Relaxed structures: YScIn2N4

A uniaxial stress strained YScIn2N4 along [001]. Positive strain is tensile. Indices refer to the conventional cell of the ordered crystal (Pmmm). On the tetragonal axes of the simpler crystal in which Sc and Y aren't told apart, [001] is of the type <100>. The atoms and the rest of the lattice relaxed, so that the only stress is the imposed one.

YScIn2N4 (Pmmm), relaxed in PBE (SIESTA):
{"group": "Pmmm", "cell": {"a": 3.338, "b": 4.78, "c": 6.693}, "sites": [["In", "2t", 0.5, 0.5, 0.2551], ["N", "1e", 0, 0.5, 0], ["N", "1g", 0, 0.5, 0.5], ["N", "2s", 0.5, 0, 0.2642], ["Sc", "1c", 0, 0, 0.5], ["Y", "1a", 0, 0, 0]]}

YScIn2N4 (Pmmm), +1% uniaxial strain along [001], relaxed in PBEsol (VASP):
{"group": "Pmmm", "cell": {"a": 3.281, "b": 4.691, "c": 6.65}, "sites": [["In", "2t", 0.5, 0.5, 0.2552], ["N", "1e", 0, 0.5, 0], ["N", "1g", 0, 0.5, 0.5], ["N", "2s", 0.5, 0, 0.2638], ["Sc", "1c", 0, 0, 0.5], ["Y", "1a", 0, 0, 0]]}

YScIn2N4 (Pmmm), +2% uniaxial strain along [001], relaxed in PBEsol (VASP):
{"group": "Pmmm", "cell": {"a": 3.278, "b": 4.675, "c": 6.716}, "sites": [["In", "2t", 0.5, 0.5, 0.2554], ["N", "1e", 0, 0.5, 0], ["N", "1g", 0, 0.5, 0.5], ["N", "2s", 0.5, 0, 0.2639], ["Sc", "1c", 0, 0, 0.5], ["Y", "1a", 0, 0, 0]]}

YScIn2N4 (Pmmm), +3% uniaxial strain along [001], relaxed in PBEsol (VASP):
{"group": "Pmmm", "cell": {"a": 3.275, "b": 4.659, "c": 6.782}, "sites": [["In", "2t", 0.5, 0.5, 0.2557], ["N", "1e", 0, 0.5, 0], ["N", "1g", 0, 0.5, 0.5], ["N", "2s", 0.5, 0, 0.264], ["Sc", "1c", 0, 0, 0.5], ["Y", "1a", 0, 0, 0]]}

YScIn2N4 (Pmmm), +3% uniaxial strain along [001], relaxed in PBE (SIESTA):
{"group": "Pmmm", "cell": {"a": 3.331, "b": 4.728, "c": 6.895}, "sites": [["In", "2t", 0.5, 0.5, 0.2559], ["N", "1e", 0, 0.5, 0], ["N", "1g", 0, 0.5, 0.5], ["N", "2s", 0.5, 0, 0.2645], ["Sc", "1c", 0, 0, 0.5], ["Y", "1a", 0, 0, 0]]}

YScIn2N4 (Pmmm), +3% uniaxial strain along [001], other dimensions held, relaxed in PBEsol (VASP):
{"group": "Pmmm", "cell": {"a": 3.285, "b": 4.705, "c": 6.782}, "sites": [["In", "2t", 0.5, 0.5, 0.2557], ["N", "1e", 0, 0.5, 0], ["N", "1g", 0, 0.5, 0.5], ["N", "2s", 0.5, 0, 0.2639], ["Sc", "1c", 0, 0, 0.5], ["Y", "1a", 0, 0, 0]]}
